Relaxed structures: Cu3Sn

The amount of W in Cu3Sn was varied, by putting it in place of one Sn atom in cells of 24 and 16 atoms. In each cell the atoms and the lattice relaxed.

W substituting for Sn in Cu3Sn (P63/mmc), 16.7% W, relaxed in r2SCAN:
{"group": "R32", "cell": {"a": 9.42, "c": 12.953}, "sites": [["Cu", "9d", 0, 0.8125, 0], ["Cu", "9e", 0, 0.5159, 0.5], ["Cu", "18f", 0.0011, 0.8345, 0.6657], ["Cu", "18f", 0.0107, 0.5147, 0.1646], ["Sn", "6c", 0, 0, 0.1619], ["Sn", "9d", 0, 0.3329, 0], ["W", "3b", 0, 0, 0.5]]}

W substituting for Sn in Cu3Sn (P63/mmc), 16.7% W, relaxed in PBEsol:
{"group": "R32", "cell": {"a": 9.382, "c": 12.879}, "sites": [["Cu", "9d", 0, 0.8112, 0], ["Cu", "9e", 0, 0.5161, 0.5], ["Cu", "18f", 0.0004, 0.8346, 0.6658], ["Cu", "18f", 0.0107, 0.5143, 0.1645], ["Sn", "6c", 0, 0, 0.1612], ["Sn", "9d", 0, 0.3321, 0], ["W", "3b", 0, 0, 0.5]]}

W substituting for Sn in Cu3Sn (P63/mmc), 16.7% W, relaxed in r2SCAN+SOC:
{"group": "R32", "cell": {"a": 9.42, "c": 12.947}, "sites": [["Cu", "9d", 0, 0.813, 0], ["Cu", "9e", 0, 0.5158, 0.5], ["Cu", "18f", 0.001, 0.8341, 0.6657], ["Cu", "18f", 0.0105, 0.5146, 0.1647], ["Sn", "6c", 0, 0, 0.162], ["Sn", "9d", 0, 0.333, 0], ["W", "3b", 0, 0, 0.5]]}

W substituting for Sn in Cu3Sn (P63/mmc), 16.7% W, relaxed in HSE06:
{"group": "R32", "cell": {"a": 9.468, "c": 13.148}, "sites": [["Cu", "9d", 0, 0.8199, 0], ["Cu", "9e", 0, 0.5124, 0.5], ["Cu", "18f", 0.0034, 0.8349, 0.6652], ["Cu", "18f", 0.01, 0.5139, 0.1647], ["Sn", "6c", 0, 0, 0.1642], ["Sn", "9d", 0, 0.3347, 0], ["W", "3b", 0, 0, 0.5]]}

W substituting for Sn in Cu3Sn (P63/mmc), 25% W, relaxed in r2SCAN:
{"group": "P-6m2", "cell": {"a": 5.391, "c": 8.661}, "sites": [["Cu", "3j", 0.5124, 0.0249, 0], ["Cu", "3k", 0.5114, 0.0229, 0.5], ["Cu", "6n", 0.3397, 0.1699, 0.2449], ["Sn", "1b", 0, 0, 0.5], ["Sn", "2h", "1/3", "2/3", 0.2405], ["W", "1a", 0, 0, 0]]}

W substituting for Sn in Cu3Sn (P63/mmc), 25% W, relaxed in PBEsol:
{"group": "P-6m2", "cell": {"a": 5.37, "c": 8.615}, "sites": [["Cu", "3j", 0.512, 0.0241, 0], ["Cu", "3k", 0.5114, 0.0228, 0.5], ["Cu", "6n", 0.3398, 0.1699, 0.2446], ["Sn", "1b", 0, 0, 0.5], ["Sn", "2h", "1/3", "2/3", 0.2419], ["W", "1a", 0, 0, 0]]}

W substituting for Sn in Cu3Sn (P63/mmc), 25% W, relaxed in r2SCAN+SOC:
{"group": "P-6m2", "cell": {"a": 5.39, "c": 8.664}, "sites": [["Cu", "3j", 0.5124, 0.0247, 0], ["Cu", "3k", 0.5114, 0.0227, 0.5], ["Cu", "6n", 0.3401, 0.17, 0.245], ["Sn", "1b", 0, 0, 0.5], ["Sn", "2h", "1/3", "2/3", 0.2405], ["W", "1a", 0, 0, 0]]}

W substituting for Sn in Cu3Sn (P63/mmc), 25% W, relaxed in HSE06:
{"group": "P-6m2", "cell": {"a": 5.426, "c": 8.765}, "sites": [["Cu", "3j", 0.512, 0.024, 0], ["Cu", "3k", 0.51, 0.0199, 0.5], ["Cu", "6n", 0.3369, 0.1685, 0.2448], ["Sn", "1b", 0, 0, 0.5], ["Sn", "2h", "1/3", "2/3", 0.237], ["W", "1a", 0, 0, 0]]}
